Crystal record: YBiMn2O7 (Imma)

The starting structure is that of YBiRu2O7 (Imma), with Ru replaced by Mn.

Method
VASP relaxed the atoms and the lattice in PBE+U, with PBE PAW potentials (O, Mn_pv, Y_sv, Bi), a 520 eV cutoff, Gaussian smearing of 0.05 eV, U = 3.9 eV on Mn d and 4×4×4 k-points along the computed cell's own vectors. r2SCAN was run once at that geometry, with no U, from the same starting spins. The spins are collinear and spin–orbit coupling is left out, so no moment has an orbital part. An atom's moment is the part within a sphere round it, so the atoms' moments needn't add up to the cell's. In a test, such moments on V to Ni lay typically 0.2 to 0.4 μB from measured ordered moments. In a test, a search of spin orders like the one below ended with antiparallel spins for three in four known antiferromagnets, and with parallel ones for seven in eight ferromagnets.

Computing times, on virtual CPUs of a shared Intel Xeon server
Method | k-points | Work | Runs | Total CPU time
PBE+U (VASP) | 4×4×4 | 1 cell of 22 atoms, relaxed | 4 | 1.9 h
r2SCAN (VASP) | 4×4×4 | 1 cell of 22 atoms, fixed geometry | 1 | 56 min
A total includes any relaxation, mostly from another method's geometry, and further runs for band edges, spin states, other properties or references, whose cells and meshes can differ.

The PBE+U formation energy is against the pure elements, each relaxed by the same method but with no U on Mn. It includes the fitted corrections of Wang et al. (2021) that the Materials Project uses: −0.687 eV for each O and −1.668 eV for each Mn. In a test on known compounds, such values lay typically 0.05 eV per atom from measured enthalpies, and over 0.18 in one case of ten. It doesn't show whether the crystal is stable against other compounds.

Structure
The crystal is orthorhombic (Imma). Its 22-atom cell in extended XYZ format, in Å:
22
Lattice="-3.5699 3.6032 5.0867 3.5699 -3.6032 5.0867 3.5699 3.6032 -5.0867" pbc="T T T"
O -2.111 3.239 3.835
O 1.459 3.967 -1.251
O 3.57 1.802 1.75
O 2.111 0.364 3.835
O 2.111 3.239 3.835
O 0 5.405 0.753
O 5.681 0.364 1.251
O 2.111 -0.364 6.338
O 0 1.802 3.336
O 1.459 3.239 1.251
O 1.459 0.364 1.251
O 3.57 -1.802 4.334
O 3.57 1.802 -1.166
O 0 1.802 6.253
Mn -1.785 1.802 2.543
Mn 1.785 1.802 2.543
Mn 0 3.603 0
Mn 0 0 0
Y 3.57 0 0
Y 0 0 5.087
Bi 1.785 -1.802 2.543
Bi 1.785 1.802 -2.543

Spin moments in μB, in the same order of atoms:
PBE+U: −0.10 −0.10 −0.10 −0.10 −0.10 −0.09 −0.10 −0.10 −0.10 −0.10 −0.10 −0.09 0.00 0.00 3.24 3.24 3.22 3.22 0.03 0.03 0.05 0.05
r2SCAN: −0.03 −0.03 −0.02 −0.03 −0.03 −0.02 −0.03 −0.03 −0.02 −0.03 −0.03 −0.02 0.00 0.00 2.98 2.98 2.96 2.96 0.03 0.03 0.05 0.05

Results
Net spin moment of the 22-atom cell: PBE+U gives 12.00 μB, r2SCAN gives 12.00 μB
Formation energy: PBE+U gives −2.322 eV/atom
Volume: PBE+U gives 11.90 Å³ per atom

In PBE+U the state given has parallel spins, and a gap at the computed k-points. Its spins started with sizes of 5 μB on Mn. The crystal was first relaxed from a start with parallel spins, and two other patterns of signs were then tried at that geometry. The first state is the one given. The nearest other had antiparallel spins that don't cancel, with a net moment of 6.00 μB for this cell, and lay 15 meV per atom of Mn above it. An order that wasn't tried may lie lower. The relaxation kept the symmetry of the atoms and their starting spins. Any distortions of under 0.02 Å were then averaged out.